RhZn2In (I-4m2)

The starting structure is a calculated one from the Alexandria database (agm003180470).

We optimised the atoms and lattice with plane-wave r2SCAN in our DFT code, keeping the symmetry. For comparison we relaxed it with the hybrid HSE06 (our DFT code).

Computing times, on virtual CPUs of a shared AMD EPYC server
Method | k-points | One run
r2SCAN (our DFT code) | 13×13×13 | 70 s on 1 CPU
SCAN (VASP) | 13×13×13 | not given
HISS (our DFT code) | 11×11×11 | 40 s on 8 CPUs
HSE06 (our DFT code) | 11×11×11 | 47 s on 8 CPUs
PBEsol+DMFT (w2dynamics) | 14×14×14 | not given
One run is the wall time to compute the 4-atom cell from scratch, at fixed geometry with those k-points, plus any analysis of its bands, orbitals and charges, which differs between methods. DMFT's k-points and times are for primitive cells, which can have fewer atoms, and one run covers its bands and all the iterations of its loop.

The plasma energy is the unscreened one, from the bands' slopes on the Fermi surface, which was sampled on a fine grid of its own, and not on the k-mesh. It is not the plasmon's energy, which is shifted by transitions between bands. Among metals that have been measured, Drude fits to optical data mostly come within 10% of such values for simple and noble metals. They are up to about 40% lower for transition metals and their compounds, and lower still for strongly correlated ones. The mean over directions is a root mean square. The resistivity is only the part that phonons cause in a perfect, ordered crystal, by the Boltzmann equation with harmonic phonons and no thermal expansion. In tests, half of 74 compounds measured 1.1 to 2 times r2SCAN's value, or 1.2 to 2.1 times PBEsol's, in part from their defects. A quarter measured more, carbides often several times as much, and a few about a third less than was computed. The mean over directions is the inverse of the mean conductivity, and is near a polycrystal's value. HSE06 tends to make a metal's bands too wide and its moments too large, so a GGA is often nearer to measurement.

The crystal is tetragonal (I-4m2). Its primitive cell in fractional coordinates:
a, b, c = 4.937, 4.937, 4.937 Å; α, β, γ = 133.98°, 133.98°, 67.12°
Zn 0.5 0.5 0
Zn 0.25 0.75 0.5
Rh 0 0 0
In 0.75 0.25 0.5

At 0 K, r2SCAN finds no imaginary vibration in a supercell of 500 atoms.

Property | r2SCAN | HSE06
Formation energy (eV/atom) | −0.291 | −0.376
Volume per atom (Å³) | 15.32 | 15.51
Resistivity from phonons at 300 K (mean over directions), in μΩ cm | 25.0 | n/a
Drude plasma energy (mean over directions), in eV | 5.22 | n/a

It has no band gap in r2SCAN. It has none in HISS or HSE06 either. VdW-DF2 in the program VASP disagrees on the volume per atom, giving 17.70 Å³. Dynamical mean-field theory (PBEsol+DMFT in w2dynamics; U = 4.5 eV and J = 0.67 eV on Rh d) describes the paramagnet at 600 K. Such results depend on U and J. The paramagnet is a Fermi liquid. It has a mass enhancement of 1.1 and no large unscreened d moment.